Relaxed structures: Nb8CN4

In Nb8CN4, one C atom in 4 was replaced by O, Si or Cl. All runs used one cell of 52 atoms, in which the atoms and the lattice relaxed.

Nb8CN4 (P4/mmm), relaxed in PBEsol:
{"group": "P4/mmm", "cell": {"a": 4.333, "c": 8.713}, "sites": [["C", "1a", 0, 0, 0], ["N", "4i", 0, 0.5, 0.2513], ["Nb", "2e", 0, 0.5, 0.5], ["Nb", "2f", 0, 0.5, 0], ["Nb", "2g", 0, 0, 0.2412], ["Nb", "2h", 0.5, 0.5, 0.2547]]}

Nb8CN4 (P4/mmm), relaxed in r2SCAN+SOC:
{"group": "P4/mmm", "cell": {"a": 4.36, "c": 8.795}, "sites": [["C", "1a", 0, 0, 0], ["N", "4i", 0, 0.5, 0.2508], ["Nb", "2e", 0, 0.5, 0.5], ["Nb", "2f", 0, 0.5, 0], ["Nb", "2g", 0, 0, 0.2401], ["Nb", "2h", 0.5, 0.5, 0.2552]]}

O substituting for C in Nb8CN4 (P4/mmm), 1 in 4, relaxed in r2SCAN:
{"group": "I4/mmm", "cell": {"a": 8.715, "c": 17.554}, "sites": [["C", "2b", 0, 0, 0.5], ["C", "4c", 0, 0.5, 0], ["N", "16n", 0, 0.2483, 0.1238], ["N", "16n", 0, 0.2498, 0.3747], ["Nb", "4e", 0, 0, 0.1365], ["Nb", "4e", 0, 0, 0.3802], ["Nb", "8g", 0, 0.5, 0.122], ["Nb", "8i", 0, 0.2546, 0], ["Nb", "8j", 0, 0.2496, 0.5], ["Nb", "16m", 0.2497, 0.2497, 0.1269], ["Nb", "16n", 0, 0.2507, 0.2502], ["O", "2a", 0, 0, 0]]}

O substituting for C in Nb8CN4 (P4/mmm), 1 in 4, relaxed in PBEsol:
{"group": "I4/mmm", "cell": {"a": 8.66, "c": 17.395}, "sites": [["C", "2b", 0, 0, 0.5], ["C", "4c", 0, 0.5, 0], ["N", "16n", 0, 0.2499, 0.1248], ["N", "16n", 0, 0.25, 0.3744], ["Nb", "4e", 0, 0, 0.1308], ["Nb", "4e", 0, 0, 0.3794], ["Nb", "8g", 0, 0.5, 0.1217], ["Nb", "8i", 0, 0.2538, 0], ["Nb", "8j", 0, 0.2497, 0.5], ["Nb", "16m", 0.2498, 0.2498, 0.1266], ["Nb", "16n", 0, 0.2495, 0.2499], ["O", "2a", 0, 0, 0]]}

O substituting for C in Nb8CN4 (P4/mmm), 1 in 4, relaxed in r2SCAN+SOC:
{"group": "I4/mmm", "cell": {"a": 8.716, "c": 17.549}, "sites": [["C", "2b", 0, 0, 0.5], ["C", "4c", 0, 0.5, 0], ["N", "16n", 0, 0.2481, 0.1238], ["N", "16n", 0, 0.2498, 0.3747], ["Nb", "4e", 0, 0, 0.1375], ["Nb", "4e", 0, 0, 0.3801], ["Nb", "8g", 0, 0.5, 0.1221], ["Nb", "8i", 0, 0.2546, 0], ["Nb", "8j", 0, 0.2497, 0.5], ["Nb", "16m", 0.2498, 0.2498, 0.127], ["Nb", "16n", 0, 0.2511, 0.2502], ["O", "2a", 0, 0, 0]]}

Si substituting for C in Nb8CN4 (P4/mmm), 1 in 4, relaxed in r2SCAN:
{"group": "I4/mmm", "cell": {"a": 8.787, "c": 17.618}, "sites": [["C", "2b", 0, 0, 0.5], ["C", "4c", 0, 0.5, 0], ["N", "16n", 0, 0.2504, 0.3749], ["N", "16n", 0, 0.2522, 0.1262], ["Nb", "4e", 0, 0, 0.1339], ["Nb", "4e", 0, 0, 0.3801], ["Nb", "8g", 0, 0.5, 0.1221], ["Nb", "8i", 0, 0.2658, 0], ["Nb", "8j", 0, 0.2479, 0.5], ["Nb", "16m", 0.2497, 0.2497, 0.3723], ["Nb", "16n", 0, 0.249, 0.251], ["Si", "2a", 0, 0, 0]]}

Si substituting for C in Nb8CN4 (P4/mmm), 1 in 4, relaxed in PBEsol:
{"group": "I4/mmm", "cell": {"a": 8.732, "c": 17.45}, "sites": [["C", "2b", 0, 0, 0.5], ["C", "4c", 0, 0.5, 0], ["N", "16n", 0, 0.2502, 0.3747], ["N", "16n", 0, 0.2519, 0.1265], ["Nb", "4e", 0, 0, 0.1345], ["Nb", "4e", 0, 0, 0.3794], ["Nb", "8g", 0, 0.5, 0.1226], ["Nb", "8i", 0, 0.2659, 0], ["Nb", "8j", 0, 0.2479, 0.5], ["Nb", "16m", 0.2499, 0.2499, 0.373], ["Nb", "16n", 0, 0.2497, 0.2511], ["Si", "2a", 0, 0, 0]]}

Si substituting for C in Nb8CN4 (P4/mmm), 1 in 4, relaxed in r2SCAN+SOC:
{"group": "I4/mmm", "cell": {"a": 8.788, "c": 17.613}, "sites": [["C", "2b", 0, 0, 0.5], ["C", "4c", 0, 0.5, 0], ["N", "16n", 0, 0.2503, 0.3749], ["N", "16n", 0, 0.2521, 0.1262], ["Nb", "4e", 0, 0, 0.1342], ["Nb", "4e", 0, 0, 0.3801], ["Nb", "8g", 0, 0.5, 0.1221], ["Nb", "8i", 0, 0.2657, 0], ["Nb", "8j", 0, 0.2479, 0.5], ["Nb", "16m", 0.2496, 0.2496, 0.3723], ["Nb", "16n", 0, 0.2494, 0.251], ["Si", "2a", 0, 0, 0]]}

Cl substituting for C in Nb8CN4 (P4/mmm), 1 in 4, relaxed in r2SCAN:
{"group": "I4/mmm", "cell": {"a": 8.811, "c": 17.455}, "sites": [["C", "2b", 0, 0, 0.5], ["C", "4c", 0, 0.5, 0], ["Cl", "2a", 0, 0, 0], ["N", "16n", 0, 0.2446, 0.1236], ["N", "16n", 0, 0.2493, 0.3752], ["Nb", "4e", 0, 0, 0.1544], ["Nb", "4e", 0, 0, 0.378], ["Nb", "8g", 0, 0.5, 0.1257], ["Nb", "8i", 0, 0.2714, 0], ["Nb", "8j", 0, 0.2466, 0.5], ["Nb", "16m", 0.2489, 0.2489, 0.1274], ["Nb", "16n", 0, 0.2572, 0.2519]]}

Cl substituting for C in Nb8CN4 (P4/mmm), 1 in 4, relaxed in PBEsol:
{"group": "I4/mmm", "cell": {"a": 8.743, "c": 17.336}, "sites": [["C", "2b", 0, 0, 0.5], ["C", "4c", 0, 0.5, 0], ["Cl", "2a", 0, 0, 0], ["N", "16n", 0, 0.2461, 0.1243], ["N", "16n", 0, 0.2494, 0.3749], ["Nb", "4e", 0, 0, 0.1506], ["Nb", "4e", 0, 0, 0.3781], ["Nb", "8g", 0, 0.5, 0.1245], ["Nb", "8i", 0, 0.2697, 0], ["Nb", "8j", 0, 0.247, 0.5], ["Nb", "16m", 0.2493, 0.2493, 0.1271], ["Nb", "16n", 0, 0.2554, 0.2515]]}

Cl substituting for C in Nb8CN4 (P4/mmm), 1 in 4, relaxed in r2SCAN+SOC:
{"group": "I4/mmm", "cell": {"a": 8.81, "c": 17.461}, "sites": [["C", "2b", 0, 0, 0.5], ["C", "4c", 0, 0.5, 0], ["Cl", "2a", 0, 0, 0], ["N", "16n", 0, 0.2445, 0.1236], ["N", "16n", 0, 0.2493, 0.3752], ["Nb", "4e", 0, 0, 0.1545], ["Nb", "4e", 0, 0, 0.378], ["Nb", "8g", 0, 0.5, 0.1257], ["Nb", "8i", 0, 0.2713, 0], ["Nb", "8j", 0, 0.2466, 0.5], ["Nb", "16m", 0.2489, 0.2489, 0.1273], ["Nb", "16n", 0, 0.2574, 0.2519]]}
